Monoclinic In5P2N2Sb from first principles

This crystal was built from Ga5P2As2Sb (C2; itself made from GaAs by substitution) by replacing Ga by In, then replacing As by N.

How was it computed?
r2SCAN: meta-GGA DFT (VASP), gave the structure
HSE06: hybrid DFT (VASP), at the r2SCAN geometry
PBEsol: plane-wave DFT (VASP), relaxed for itself

Computing times, on virtual CPUs of a shared Intel Xeon server
Method | k-points | One run
r2SCAN (VASP) | 5×5×4 | 2.7 min on 6 CPUs
PBEsol (VASP) | 5×5×4 | 5.5 min on 1 CPU
r2SCAN+rVV10 (VASP) | 5×5×4 | 9.3 min on 2 CPUs
HSE06 (VASP) | 3×3×2 | 3.1 min on 16 CPUs
One run is the wall time to compute the 10-atom cell from scratch, at fixed geometry with those k-points, plus any analysis of its bands, orbitals and charges, which differs between methods.

Spin-orbit coupling is left out of the properties listed below, though the crystal holds Sb. The formation energy's elemental references include orthorhombic P.

Where are the atoms?
The crystal is monoclinic (C2). Its primitive cell in JSON:
{"lattice_angstrom": [[6.1943, -2.8385, 0.0503], [6.1943, 2.8385, 0.0503], [-6.144, 0.0, 6.3363]], "species": ["P", "P", "In", "In", "In", "In", "In", "N", "N", "Sb"], "fractional": [[0.9424, 0.2412, 0.2799], [0.7588, 0.0576, 0.7201], [0.9383, 0.7839, 0.1416], [0.8798, 0.5606, 0.6321], [0.5388, 0.4612, 0.0], [0.4394, 0.1202, 0.3679], [0.2161, 0.0617, 0.8584], [0.1539, 0.4625, 0.9154], [0.5375, 0.8461, 0.0846], [0.3451, 0.6549, 0.5]]}

What does the calculation predict?
Method | Band gap (eV) | Formation energy (eV/atom) | Volume per atom (Å³)
r2SCAN | 0.00 | −0.112 | 22.46
HSE06 | 0.16 | n/a | n/a
PBEsol | 0.00 | 0.008 | 22.13

It has no band gap in r2SCAN. GAM in the program VASP disagrees on the formation energy, giving 0.234 eV/atom.

What is known of its stability?
At 0 K, the machine-learned potential MACE-MPA-0 finds no imaginary vibration in a supercell of 80 atoms.